Hexagonal Ga2ScB3N6 from first principles

This crystal was built from Ga2AlB3N6 (P-62m; itself made from BN by substitution) by replacing Al by Sc.

We optimised the atoms and lattice with plane-wave HSE06+D3 in VASP, keeping the symmetry. We then ran SCAN (VASP) on the result. For comparison we relaxed it with r2SCAN+D3(BJ) (VASP) and the machine-learned potential PET-OMat-S+D3(BJ).

Computing times, on virtual CPUs of a shared Intel Xeon server
Method | k-points | One run
HSE06+D3 (VASP) | 4×4×3 | 9.5 min on 16 CPUs
r2SCAN+D3(BJ) (VASP) | 6×6×4 | 3.4 min on 1 CPU
SCAN (VASP) | 6×6×4 | 7 min on 1 CPU
M06 (VASP) | 3×3×2 | 5.9 min on 6 CPUs
PET-OMat-S+D3(BJ) | n/a | under 1 s on 1 CPU
One run is the wall time to compute the 12-atom cell from scratch, at fixed geometry with those k-points, plus any analysis of its bands, orbitals and charges, which differs between methods. Semilocal runs correct the energies, forces and stresses of HSE06+D3 (VASP) for a coarse k-mesh, and a single run's time leaves them out.

A machine-learned potential finds that this structure, once disturbed, distorts and gains at least 961 meV per atom. HSE06+D3 (VASP): In tests on layered crystals, this functional mostly had a layer's own lattice within 1%, but put the layers 2 to 3% too far apart. The HSE06+D3 k-mesh is coarse, which can put its gap about 0.05 eV off. A review of the runs doubts the harmonic-mean electron mass from SCAN (VASP), as the result may owe much to the strain of another method's geometry.

Property | HSE06+D3 | r2SCAN+D3(BJ) | PET-OMat-S+D3(BJ) | SCAN
Band gap (eV) | 2.14 | 1.06 | n/a | 1.06
Formation energy (eV/atom) | n/a | 0.093 | 0.148 | n/a
Volume per atom (Å³) | 14.05 | 13.25 | 13.00 | n/a
Harmonic-mean electron mass (m_e) | 0.428 | 0.393 | n/a | 0.413

In HSE06+D3 the gap is indirect; the conduction edge is mainly N s and B s. M06 typically makes a semiconductor's gap 0.5 eV too wide. The hybrid M06 in the program VASP disagrees on the band gap, giving 3.03 eV.

At 0 K, PET-OMat-S+D3(BJ) finds it unstable, with imaginary vibration at the zone centre (down to 361i cm⁻¹). In r2SCAN+D3(BJ) it is unstable against its elements.

The crystal is hexagonal, P-62m (No. 189), with a = 5.176 Å, c = 7.266 Å. Its sites are B 2d (1/3, 2/3, 1/2), 1b (0, 0, 1/2); N 3g (0, 0.3323, 1/2), 3f (0, 0.6474, 0); Sc 1a (0, 0, 0); Ga 2c (1/3, 2/3, 0). Sc has 3 N at 1.83 Å; Ga has 3 N at 1.68 Å; B has 3 N at 1.72 to 1.73 Å.